Computed properties of In2PBr (Ima2)

The starting structure is that of InTe (I4/mcm), with Te replaced by equal parts of P and Br in one ordered arrangement.

How was it computed?
Structure relaxed by PBEsol in the program Quantum ESPRESSO. Relaxed separately: the machine-learned potential PET-MAD-S 1.6.

Computing times, on virtual CPUs of a shared server
Method | k-points | One run
PBEsol (Quantum ESPRESSO) | 7×7×7 | 3 min on 8 CPUs
PET-MAD-S 1.6 | n/a | under 1 s on 1 CPU
One run is the wall time to compute the 8-atom cell from scratch, at fixed geometry with those k-points, plus any analysis of its bands, orbitals and charges, which differs between methods.

A machine-learned potential finds that this structure, once disturbed, distorts and gains at least 79 meV per atom. The formation energy's elemental references include the Br2 molecule and orthorhombic P.

What does the calculation predict?
Property | Method and value
Formation energy (eV/atom) | PET-MAD-S 1.6 gives −0.315
Volume per atom (Å³) | PBEsol gives 26.57, PET-MAD-S 1.6 gives 28.35

It has no band gap in PBEsol.

What is known of its stability?
At 0 K, PET-MAD-S 1.6 finds it unstable, with imaginary vibration at the zone centre (down to 75i cm⁻¹).

Where are the atoms?
data_In2PBr
_symmetry_space_group_name_H-M 'Ima2'
_symmetry_Int_Tables_number 46
_cell_length_a 6.691
_cell_length_b 7.837
_cell_length_c 8.106
_cell_angle_alpha 90
_cell_angle_beta 90
_cell_angle_gamma 90
loop_
_atom_site_label
_atom_site_fract_x
_atom_site_fract_y
_atom_site_fract_z
P1 0.25 0.3012 0.417
Br1 0.25 0.6672 0.063
In1 0 0 0.2194
In2 0 0 0.8007